SnGeSiO6 (P312)

The starting structure is a calculated one from the Alexandria database (agm005092221).

We optimised the atoms and lattice with plane-wave r2SCAN in our DFT code, keeping the symmetry. For comparison we relaxed it with the hybrid HSE06 (our DFT code) and PBEsol (our DFT code).

Computing times, on virtual CPUs of a shared AMD EPYC server
Method | k-points | One run
r2SCAN (our DFT code) | 6×6×6 | 26 s on 1 CPU
PBEsol (our DFT code) | 6×6×6 | 17 s on 1 CPU
r2SCAN+D3(BJ)-ATM (our DFT code) | 6×6×6 | 20 s on 1 CPU
DD-r2SCANH (VASP) | 3×3×3 | not given
HSE06 (our DFT code) | 4×4×4 | 47 s on 1 CPU
One run is the wall time to compute the 9-atom cell from scratch, at fixed geometry with those k-points, plus any analysis of its bands, orbitals and charges, which differs between methods. One run of DD-r2SCANH (VASP) leaves out the run for its permittivity. Semilocal runs correct the energies, forces and stresses of HSE06 (our DFT code) for a coarse k-mesh, and a single run's time leaves them out.

The HSE06 k-mesh is coarse, which can put its gap about 0.05 eV off.

The crystal is trigonal (P312). Its primitive cell in JSON:
{"lattice_angstrom": [[-2.381, 4.124, 0.0], [-2.381, -4.124, 0.0], [0.0, 0.0, 4.3977]], "species": ["O", "O", "O", "O", "O", "O", "Si", "Ge", "Sn"], "fractional": [[0.3647, 0.0138, 0.7259], [0.9862, 0.3508, 0.7259], [0.6492, 0.6353, 0.7259], [0.9862, 0.6353, 0.2741], [0.6492, 0.0138, 0.2741], [0.3647, 0.3508, 0.2741], [0.6667, 0.3333, 0.5], [0.3333, 0.6667, 0.5], [0.0, 0.0, 0.0]]}

At 0 K, r2SCAN finds no imaginary vibration at the zone centre.

Property | r2SCAN | HSE06 | PBEsol
Band gap (eV) | 3.07 | 4.30 | 2.16
Formation energy (eV/atom) | −2.174 | −2.030 | −2.076
Volume per atom (Å³) | 9.60 | 9.54 | 9.67
Mean static permittivity | 11.5 | n/a | 12.5
Bulk modulus (GPa) | n/a | 252 | 229
Harmonic-mean electron mass (m_e) | 0.284 | 0.290 | 0.256

In r2SCAN the gap is indirect; the valence edge is mainly O p; the conduction edge is mainly Sn s and O s. The hybrid DD-r2SCANH in the program VASP disagrees on the band gap, giving 5.59 eV.